Relaxed structures: Cd4Te3S

In Cd4Te3S, every Cd atom was replaced by Mg or Zn. Each began in the structure of Cd4Te3S, and the atoms and the lattice relaxed within its symmetry.

Cd4Te3S (Cm), relaxed in r2SCAN (VASP):
{"group": "Cm", "cell": {"a": 16.712, "b": 4.522, "c": 7.804, "beta": 117.78}, "sites": [["Cd", "2a", 0.0137, 0.5, 0.8519], ["Cd", "2a", 0.2383, 0, 0.9231], ["Cd", "2a", 0.2491, 0.5, 0.3942], ["Cd", "2a", 0.4995, 0.5, 0.3304], ["S", "2a", 0.1885, 0.5, 0.0221], ["Te", "2a", 0.1888, 0, 0.5189], ["Te", "2a", 0.4305, 0, 0.0963], ["Te", "2a", 0.4416, 0.5, 0.6131]]}

Cd4Te3S (Cm), relaxed in r2SCAN+rVV10 (VASP):
{"group": "Cm", "cell": {"a": 16.635, "b": 4.5, "c": 7.759, "beta": 117.73}, "sites": [["Cd", "2a", 0.014, 0.5, 0.8534], ["Cd", "2a", 0.2374, 0, 0.9222], ["Cd", "2a", 0.2498, 0.5, 0.3945], ["Cd", "2a", 0.4996, 0.5, 0.3299], ["S", "2a", 0.1887, 0.5, 0.022], ["Te", "2a", 0.1888, 0, 0.5183], ["Te", "2a", 0.4297, 0, 0.0957], ["Te", "2a", 0.442, 0.5, 0.6139]]}

Cd4Te3S (Cm), relaxed in LDA (CP2K):
{"group": "Cm", "cell": {"a": 16.464, "b": 4.447, "c": 7.676, "beta": 117.73}, "sites": [["Cd", "2a", 0.014, 0.5, 0.8518], ["Cd", "2a", 0.2387, 0, 0.9233], ["Cd", "2a", 0.2491, 0.5, 0.3948], ["Cd", "2a", 0.4993, 0.5, 0.3303], ["S", "2a", 0.1887, 0.5, 0.0223], ["Te", "2a", 0.1884, 0, 0.519], ["Te", "2a", 0.4305, 0, 0.0956], ["Te", "2a", 0.4412, 0.5, 0.6129]]}

Mg4Te3S (Cm), relaxed in r2SCAN+rVV10 (VASP):
{"group": "Cm", "cell": {"a": 16.246, "b": 4.425, "c": 7.629, "beta": 117.99}, "sites": [["Mg", "2a", 0.0157, 0.5, 0.8584], ["Mg", "2a", 0.2333, 0, 0.9208], ["Mg", "2a", 0.2496, 0.5, 0.388], ["Mg", "2a", 0.4997, 0.5, 0.3301], ["S", "2a", 0.1886, 0.5, 0.0217], ["Te", "2a", 0.1908, 0, 0.5174], ["Te", "2a", 0.428, 0, 0.0955], ["Te", "2a", 0.4444, 0.5, 0.618]]}

Zn4Te3S (Cm), relaxed in r2SCAN+rVV10 (VASP):
{"group": "Cm", "cell": {"a": 15.496, "b": 4.181, "c": 7.206, "beta": 117.62}, "sites": [["S", "2a", 0.1881, 0.5, 0.0226], ["Te", "2a", 0.1875, 0, 0.5172], ["Te", "2a", 0.431, 0, 0.097], ["Te", "2a", 0.4413, 0.5, 0.6126], ["Zn", "2a", 0.0155, 0.5, 0.8526], ["Zn", "2a", 0.2392, 0, 0.9257], ["Zn", "2a", 0.2485, 0.5, 0.3921], ["Zn", "2a", 0.499, 0.5, 0.3302]]}

Zn4Te3S (Cm), relaxed in LDA (CP2K):
{"group": "Cm", "cell": {"a": 15.335, "b": 4.136, "c": 7.133, "beta": 117.65}, "sites": [["S", "2a", 0.188, 0.5, 0.0221], ["Te", "2a", 0.1878, 0, 0.5173], ["Te", "2a", 0.431, 0, 0.0974], ["Te", "2a", 0.4413, 0.5, 0.613], ["Zn", "2a", 0.0153, 0.5, 0.8529], ["Zn", "2a", 0.2389, 0, 0.9251], ["Zn", "2a", 0.2484, 0.5, 0.391], ["Zn", "2a", 0.4993, 0.5, 0.3311]]}
